Computed properties of LuRuIrGa2 (I-4m2)

LuRuIrGa2 was built from LaRuIrGa2 (I-4m2) by replacing La by Lu.

How was it computed?
Structure relaxed by r2SCAN in our DFT code. Relaxed separately: the hybrid HSE06 (our DFT code).

Computing times, on virtual CPUs of a shared AMD EPYC server
Method | k-points | One run
r2SCAN (our DFT code) | 9×9×9 | 63 s on 1 CPU
r2SCAN+SOC (our DFT code) | 9×9×9 | 2.3 min on 1 CPU
HSE06 (our DFT code) | 7×7×7 | 60 s on 4 CPUs
One run is the wall time to compute the 5-atom cell from scratch, at fixed geometry with those k-points, plus any analysis of its bands, orbitals and charges, which differs between methods.

The plasma energy is the unscreened one, from the bands' slopes on the Fermi surface, which was sampled on a fine grid of its own, and not on the k-mesh. It is not the plasmon's energy, which is shifted by transitions between bands. Among metals that have been measured, Drude fits to optical data mostly come within 10% of such values for simple and noble metals. They are up to about 40% lower for transition metals and their compounds, and lower still for strongly correlated ones. The mean over directions is a root mean square. Spin-orbit coupling can matter with Ir: in tests on metals with 5d elements, it lowered the plasma energy by 5% typically and 17% at most. The product ρλ of resistivity and mean free path follows from the Fermi surface alone, which was sampled on a fine grid of its own, and not on the k-mesh. It assumes one mean free path λ for all electrons, and gives neither ρ nor λ by itself. The smaller it is, the less resistivity a thin film's or wire's surfaces add. As a guide to real films it is rough: among metals that have been measured, fits to resistivity against thickness match it for some, and are larger for most, at times tenfold. The mean over directions is a harmonic one, and can be far from the value in any one direction: here the values in the basal plane and along c differ by a factor of up to 1.8. Spin-orbit coupling can matter with Ir: in tests on W and Pt, it raised ρλ by 10 to 25%. HSE06 tends to make a metal's bands too wide and its moments too large, so a GGA is often nearer to measurement.

Where are the atoms?
data_LuRuIrGa2
_symmetry_space_group_name_H-M 'I-4m2'
_symmetry_Int_Tables_number 119
_cell_length_a 4.31
_cell_length_b 4.31
_cell_length_c 9.379
_cell_angle_alpha 90
_cell_angle_beta 90
_cell_angle_gamma 90
loop_
_atom_site_label
_atom_site_fract_x
_atom_site_fract_y
_atom_site_fract_z
Ga1 0 0 0.3697
Ru1 0.5 0 0.25
Lu1 0 0 0
Ir1 0 0.5 0.25

What does the calculation predict?
Method | Formation energy (eV/atom) | Volume per atom (Å³) | Drude plasma energy (mean over directions), in eV | Resistivity times mean free path, ρλ (mean over directions), in 10⁻¹⁶ Ω m²
r2SCAN | −0.588 | 17.42 | 2.41 | 36.9
HSE06 | −0.664 | 17.56 | n/a | n/a

It has no band gap in r2SCAN. It has none in HSE06 either.

What is known of its stability?
At 0 K, PBEsol in the program VASP finds no imaginary vibration at the zone centre.